Relaxed structures: MnCo2Si

The amount of Au in MnCo2Si was varied, by putting it in place of one Si atom in cells of 32 and 16 atoms. In each cell the atoms and the lattice relaxed.

Au substituting for Si in MnCo2Si (Fm-3m), 12.5% Au, spin-polarized, relaxed in PBEsol (VASP):
{"group": "Fm-3m", "cell": {"a": 11.17}, "sites": [["Au", "4b", 0, 0, 0.5], ["Co", "32f", 0.1242, 0.1242, 0.1242], ["Co", "32f", 0.1317, 0.1317, 0.3683], ["Mn", "8c", 0.25, 0.25, 0.25], ["Mn", "24e", 0, 0, 0.2529], ["Si", "4a", 0, 0, 0], ["Si", "24d", 0, 0.25, 0.25]]}

Au substituting for Si in MnCo2Si (Fm-3m), 25% Au, spin-polarized, relaxed in PBEsol (VASP):
{"group": "Pm-3m", "cell": {"a": 5.619}, "sites": [["Au", "1b", 0.5, 0.5, 0.5], ["Co", "8g", 0.2383, 0.2383, 0.2383], ["Mn", "1a", 0, 0, 0], ["Mn", "3c", 0, 0.5, 0.5], ["Si", "3d", 0, 0, 0.5]]}
